Relaxed structures: La2HgPbSi2

A uniaxial stress strained La2HgPbSi2 along [100]. Positive strain is tensile. Indices refer to the conventional cell of the ordered crystal (Imm2). On the tetragonal axes of the simpler crystal in which Hg and Pb aren't told apart, [100] is of the type <100>. The atoms and the rest of the lattice relaxed, so that the only stress is the imposed one.

La2HgPbSi2 (Imm2), -0.75% uniaxial strain along [100], relaxed in PBEsol (VASP):
{"group": "Imm2", "cell": {"a": 4.345, "b": 4.586, "c": 15.161}, "sites": [["Hg", "2b", 0, 0.5, 0.9585], ["La", "2a", 0, 0, 0.1237], ["La", "2b", 0, 0.5, 0.3767], ["Pb", "2a", 0, 0, 0.7089], ["Si", "2a", 0, 0, 0.5369], ["Si", "2b", 0, 0.5, 0.7953]]}

La2HgPbSi2 (Imm2), +0.75% uniaxial strain along [100], relaxed in PBEsol (VASP):
{"group": "Imm2", "cell": {"a": 4.41, "b": 4.547, "c": 15.144}, "sites": [["Hg", "2a", 0, 0, 0.9599], ["La", "2a", 0, 0, 0.3757], ["La", "2b", 0, 0.5, 0.1246], ["Pb", "2b", 0, 0.5, 0.7079], ["Si", "2a", 0, 0, 0.7964], ["Si", "2b", 0, 0.5, 0.5355]]}

La2HgPbSi2 (Imm2), +1.5% uniaxial strain along [100], relaxed in PBEsol (VASP):
{"group": "Imm2", "cell": {"a": 4.443, "b": 4.531, "c": 15.128}, "sites": [["Hg", "2a", 0, 0, 0.9605], ["La", "2a", 0, 0, 0.3752], ["La", "2b", 0, 0.5, 0.1252], ["Pb", "2b", 0, 0.5, 0.7075], ["Si", "2a", 0, 0, 0.7968], ["Si", "2b", 0, 0.5, 0.5348]]}

La2HgPbSi2 (Imm2), +1.5% uniaxial strain along [100], other dimensions held, relaxed in PBEsol (VASP):
{"group": "Imm2", "cell": {"a": 4.443, "b": 4.567, "c": 15.153}, "sites": [["Hg", "2a", 0, 0, 0.9601], ["La", "2a", 0, 0, 0.3757], ["La", "2b", 0, 0.5, 0.125], ["Pb", "2b", 0, 0.5, 0.7079], ["Si", "2a", 0, 0, 0.7963], ["Si", "2b", 0, 0.5, 0.5351]]}
